Relaxed structures: Nb2VC2

The outermost plane of V on both faces of a (001) film of Nb2VC2 was replaced by Cr, Ta or W. The film has 20 atoms in its cell. They relaxed, at the in-plane lattice that an earlier step gave it.

A (001) film of Nb2VC2, about 11 Å thick (on the ordered crystal's own axes), relaxed in PBEsol:
20
Lattice="4.4691 0 0 -2.2346 4.8517 0 0 0 22.9389" pbc="T T F"
V 2.235 0.023 6.631
C 2.235 1.81 7.14
Nb 0 1.823 7.37
C 0 3.784 8.212
Nb 2.235 3.765 8.202
C 0 0.924 9.21
Nb 2.235 0.888 9.275
Nb 0 2.845 10.144
C 2.235 2.932 10.14
V 2.235 4.762 10.929
V 2.235 2.305 12.01
C 2.235 4.135 12.799
Nb 0 4.221 12.794
Nb 0 1.328 13.664
C 2.235 1.291 13.729
C 0 3.283 14.727
Nb 2.235 3.302 14.737
Nb 2.235 0.392 15.569
C 0 0.405 15.799
V 0 2.192 16.308

A (001) film of Nb2VC2, about 11 Å thick (on the ordered crystal's own axes), relaxed in r2SCAN:
20
Lattice="4.4691 0 0 -2.2346 4.8517 0 0 0 22.9389" pbc="T T F"
V 2.235 0.003 6.592
C 2.235 1.785 7.094
Nb 0 1.79 7.336
Nb 2.235 3.737 8.176
C 0 3.761 8.171
C 0 0.913 9.189
Nb 2.235 0.859 9.274
Nb 0 2.839 10.136
C 2.235 2.918 10.133
V 2.235 4.758 10.924
V 2.235 2.308 12.015
C 2.235 4.148 12.806
Nb 0 4.228 12.803
C 2.235 1.302 13.749
Nb 0 1.356 13.665
C 0 3.306 14.768
Nb 2.235 3.33 14.763
Nb 2.235 0.425 15.602
C 0 0.43 15.845
V 0 2.212 16.347

A (001) film of Nb2VC2, about 11 Å thick (on the ordered crystal's own axes), with Cr for the outermost V, spin-polarized, relaxed in PBEsol:
20
Lattice="4.4691 0 0 -2.2346 4.8517 0 0 0 22.6774" pbc="T T F"
Cr 2.235 0.037 6.543
C 2.235 1.84 7.003
Nb 0 1.816 7.228
Nb 2.235 3.74 8.073
C 0 3.756 8.073
C 0 0.912 9.066
Nb 2.235 0.876 9.166
Nb 0 2.824 10.024
C 2.235 2.922 10.009
V 2.235 4.754 10.79
V 2.235 2.313 11.887
C 2.235 4.145 12.669
Nb 0 4.243 12.653
Nb 0 1.339 13.512
C 2.235 1.303 13.611
C 0 3.311 14.604
Nb 2.235 3.327 14.604
Nb 2.235 0.399 15.45
C 0 0.375 15.674
Cr 0 2.178 16.135

A (001) film of Nb2VC2, about 11 Å thick (on the ordered crystal's own axes), with Cr for the outermost V, spin-polarized, relaxed in r2SCAN (doubtful):
20
Lattice="4.4691 0 0 -2.2346 4.8517 0 0 0 22.6774" pbc="T T F"
Cr 2.235 0.005 6.354
C 2.235 1.862 6.951
Nb 0 1.824 7.176
C 0 3.742 8.02
Nb 2.235 3.717 8.066
C 0 0.908 9.021
Nb 2.235 0.847 9.146
Nb 0 2.802 10.024
C 2.235 2.909 10.007
V 2.235 4.754 10.776
V 2.235 2.313 11.901
C 2.235 4.158 12.671
Nb 0 4.265 12.654
Nb 0 1.368 13.531
C 2.235 1.307 13.657
Nb 2.235 3.349 14.612
C 0 3.325 14.657
Nb 2.235 0.391 15.501
C 0 0.353 15.726
Cr 0 2.21 16.323

A (001) film of Nb2VC2, about 11 Å thick (on the ordered crystal's own axes), with Ta for the outermost V, relaxed in PBEsol:
20
Lattice="4.4691 0 0 -2.2346 4.8517 0 0 0 22.6774" pbc="T T F"
Ta 0 4.836 6.331
C 2.235 1.829 7.014
Nb 0 1.817 7.219
C 0 3.785 8.089
Nb 2.235 3.771 8.068
C 0 0.929 9.076
Nb 2.235 0.895 9.127
Nb 0 2.85 10.005
C 2.235 2.939 10.011
V 2.235 4.766 10.803
V 2.235 2.301 11.875
C 2.235 4.128 12.666
Nb 0 4.217 12.672
Nb 0 1.32 13.551
C 2.235 1.286 13.602
C 0 3.282 14.588
Nb 2.235 3.296 14.609
Nb 2.235 0.398 15.458
C 0 0.386 15.664
Ta 0 2.231 16.347

A (001) film of Nb2VC2, about 11 Å thick (on the ordered crystal's own axes), with Ta for the outermost V, relaxed in r2SCAN:
20
Lattice="4.4691 0 0 -2.2346 4.8517 0 0 0 22.6774" pbc="T T F"
Ta 0 4.827 6.284
C 2.235 1.805 6.981
Nb 0 1.777 7.184
Nb 2.235 3.741 8.045
C 0 3.762 8.043
C 0 0.916 9.055
Nb 2.235 0.866 9.123
Nb 0 2.844 9.995
C 2.235 2.925 10.004
V 2.235 4.76 10.796
V 2.235 2.307 11.881
C 2.235 4.142 12.673
Nb 0 4.222 12.682
Nb 0 1.349 13.554
C 2.235 1.299 13.622
C 0 3.305 14.635
Nb 2.235 3.326 14.632
Nb 2.235 0.438 15.493
C 0 0.41 15.696
Ta 0 2.24 16.393

A (001) film of Nb2VC2, about 11 Å thick (on the ordered crystal's own axes), with W for the outermost V, relaxed in PBEsol:
20
Lattice="4.4691 0 0 -2.2346 4.8517 0 0 0 22.6774" pbc="T T F"
W 0 4.818 6.456
C 2.235 1.833 6.967
Nb 0 1.765 7.206
Nb 2.235 3.736 8.03
C 0 3.753 8.105
C 0 0.899 9.066
Nb 2.235 0.909 9.167
Nb 0 2.841 10.002
C 2.235 2.928 10.01
V 2.235 4.747 10.778
V 2.235 2.32 11.899
C 2.235 4.138 12.668
Nb 0 4.226 12.676
Nb 0 1.306 13.511
C 2.235 1.316 13.611
C 0 3.313 14.572
Nb 2.235 3.331 14.647
Nb 2.235 0.45 15.471
C 0 0.382 15.71
W 0 2.249 16.222

A (001) film of Nb2VC2, about 11 Å thick (on the ordered crystal's own axes), with W for the outermost V, relaxed in r2SCAN:
20
Lattice="4.4691 0 0 -2.2346 4.8517 0 0 0 22.6774" pbc="T T F"
W 0 4.79 6.421
C 2.235 1.808 6.922
Nb 0 1.728 7.168
Nb 2.235 3.703 7.995
C 0 3.732 8.074
C 0 0.888 9.043
Nb 2.235 0.884 9.172
Nb 0 2.837 9.99
C 2.235 2.916 10.004
V 2.235 4.743 10.766
V 2.235 2.324 11.911
Nb 0 4.23 12.687
C 2.235 4.151 12.673
Nb 0 1.331 13.505
C 2.235 1.327 13.634
C 0 3.335 14.603
Nb 2.235 3.364 14.683
Nb 2.235 0.487 15.509
C 0 0.407 15.756
W 0 2.277 16.256
